Relaxed structures: BTaO4

In BTaO4, one B atom in 6 was replaced by Si, Co or Cd. All runs used one cell of 36 atoms, in which the atoms and the lattice relaxed.

Si substituting for B in BTaO4 (I41/amd), 1 in 6, spin-polarized, relaxed in PBEsol (GPAW):
{"group": "I-4m2", "cell": {"a": 6.301, "c": 16.637}, "sites": [["B", "2c", 0, 0.5, 0.25], ["B", "4e", 0, 0, 0.3352], ["B", "4f", 0, 0.5, 0.5833], ["O", "8i", 0, 0.1769, 0.3926], ["O", "8i", 0, 0.1772, 0.7238], ["O", "8i", 0, 0.1869, 0.0654], ["O", "8i", 0, 0.3217, 0.8573], ["O", "8i", 0, 0.3235, 0.1929], ["O", "8i", 0, 0.3242, 0.5236], ["Si", "2a", 0, 0, 0], ["Ta", "2b", 0, 0, 0.5], ["Ta", "2d", 0, 0.5, 0.75], ["Ta", "4e", 0, 0, 0.1734], ["Ta", "4f", 0, 0.5, 0.0871]]}

Cd substituting for B in BTaO4 (I41/amd), 1 in 6, spin-polarized, relaxed in PBEsol (GPAW):
36
Lattice="0.0326 6.2741 0.0722 6.2741 0.0326 0.0722 -3.2537 -3.2537 -8.5336" pbc="T T T"
O -2.153 -0.016 -8.089
O 1.9 -0.092 -8.029
O 1.98 3.145 -7.228
O -1.858 3.528 -7.103
B 3.004 -0.031 -7.015
Ta 0.086 3.067 -6.877
O -0.028 -1.152 -6.618
O -0.085 1.057 -6.627
O 2.984 -1.074 -5.974
O 3.081 1.138 -6.036
B -0.072 -0.047 -5.653
Ta 3.123 3.185 -5.501
O -1.12 3.028 -5.117
O 1.108 3.073 -5.115
O -1.211 -0.06 -4.678
O 1.031 -0.016 -4.641
Ta 3.025 0.023 -4.196
B -0.017 3.064 -4.196
O 3.063 2.017 -3.751
O 3.107 4.258 -3.713
O -0.025 1.939 -3.277
O 0.02 4.168 -3.275
Ta -0.137 -0.075 -2.89
B 3.095 3.12 -2.739
O 1.91 -0.034 -2.356
O 4.122 0.064 -2.418
O 1.991 3.133 -1.765
O 4.2 3.076 -1.774
Ta -0.02 2.962 -1.514
B 3.078 0.044 -1.377
O -0.481 4.905 -1.289
O -0.097 1.068 -1.164
O 3.14 1.148 -0.363
O 3.064 5.2 -0.302
Ta 3.18 3.121 0.071
Cd 0.669 5.632 0.071
